Relaxed structures: AuAg4CuSn4

The amount of Pb in AuAg4CuSn4 was varied, by putting it in place of one Sn atom (next to 4 Ag, 1 Au, 2 Cu and 3 Sn) in cells of 20 and 10 atoms. In each cell the atoms and the lattice relaxed.

AuAg4CuSn4 (Pm), relaxed in TPSS (VASP):
{"group": "Pm", "cell": {"a": 5.912, "b": 4.667, "c": 7.709, "beta": 96.19}, "sites": [["Ag", "1a", 0.2786, 0, 0.1956], ["Ag", "1a", 0.4563, 0, 0.8445], ["Ag", "1b", 0.3419, 0.5, 0.6256], ["Ag", "1b", 0.5507, 0.5, 0.3052], ["Au", "1a", 0.9395, 0, 0.8596], ["Cu", "1b", 0.0314, 0.5, 0.319], ["Sn", "1a", 0.1179, 0, 0.5242], ["Sn", "1a", 0.7677, 0, 0.1823], ["Sn", "1b", 0.2138, 0.5, 0.9836], ["Sn", "1b", 0.8024, 0.5, 0.6603]]}

Pb substituting for Sn (next to 4 Ag, 1 Au, 2 Cu and 3 Sn) in AuAg4CuSn4 (Pm), 12.5% Pb, relaxed in PBEsol (VASP):
20
Lattice="4.6196 -0.6583 -5.8674 4.6196 0.6583 5.8674 4.6196 -7.698 0.0079" pbc="T T T"
Ag 4.62 -1.986 -4.202
Ag 6.875 -5.271 -3.829
Ag 9.239 -6.878 -3.156
Ag 6.927 -2.669 -2.636
Sn 4.62 -1.54 -1.356
Sn 6.922 -5.24 -1.162
Au 4.62 -6.719 -0.387
Au 9.239 -6.642 -0.354
Cu 2.244 -2.395 0.162
Cu 6.995 -2.395 0.162
Pb 4.62 -3.928 0.743
Sn 9.239 -3.948 0.68
Sn 6.902 -7.415 1.261
Sn 11.576 -7.415 1.261
Ag 4.62 -1.229 1.637
Ag 6.984 -4.612 2.038
Ag 9.239 -6.212 2.678
Ag 6.931 -2.011 3.231
Sn 4.62 -0.93 4.478
Sn 6.937 -4.582 4.705

Pb substituting for Sn (next to 4 Ag, 1 Au, 2 Cu and 3 Sn) in AuAg4CuSn4 (Pm), 12.5% Pb, relaxed in TPSS (VASP):
20
Lattice="4.6639 -0.63 -5.8214 4.6639 0.63 5.8214 4.6639 -7.859 0.0631" pbc="T T T"
Ag 4.664 -1.986 -4.164
Ag 6.935 -5.36 -3.843
Ag 9.328 -6.946 -3.076
Ag 6.995 -2.762 -2.604
Sn 4.664 -1.534 -1.343
Sn 6.983 -5.419 -1.143
Au 4.664 -6.878 -0.261
Au 9.328 -6.782 -0.241
Cu 2.275 -2.402 0.208
Cu 7.053 -2.402 0.208
Sn 9.328 -3.991 0.646
Pb 4.664 -3.981 0.721
Sn 6.973 -7.585 1.366
Sn 11.683 -7.585 1.366
Ag 4.664 -1.26 1.622
Ag 7.056 -4.73 1.978
Ag 9.328 -6.323 2.729
Ag 6.996 -2.132 3.217
Sn 4.664 -0.97 4.45
Sn 7.009 -4.789 4.678

Pb substituting for Sn (next to 4 Ag, 1 Au, 2 Cu and 3 Sn) in AuAg4CuSn4 (Pm), 25% Pb, relaxed in PBEsol (VASP):
10
Lattice="-4.0391 0 0 0 -0.4017 -5.5689 0 -9.2968 0.5409" pbc="T T T"
Cu -2.02 -2.761 -5.303
Pb 0 -4.746 -5.111
Sn -2.02 -0.324 -4.298
Ag -2.02 -6.567 -3.763
Ag 0 -2.317 -3.529
Ag 0 -8.217 -2.325
Ag -2.02 -3.772 -2.146
Sn -2.02 -6.416 -1.082
Sn 0 -1.211 -1.041
Au 0 -7.714 0.403

Pb substituting for Sn (next to 4 Ag, 1 Au, 2 Cu and 3 Sn) in AuAg4CuSn4 (Pm), 25% Pb, relaxed in TPSS (VASP):
10
Lattice="-4.054 0 0 0 -0.3732 -5.6479 0 -9.3499 0.5999" pbc="T T T"
Cu -2.027 -2.78 -5.362
Pb 0 -4.755 -5.073
Sn -2.027 -9.636 -3.82
Ag -2.027 -6.602 -3.746
Ag 0 -2.232 -3.595
Ag 0 -8.281 -2.313
Ag -2.027 -3.771 -2.198
Sn -2.027 -6.423 -1.048
Sn 0 -1.253 -1.045
Au 0 -7.745 0.435
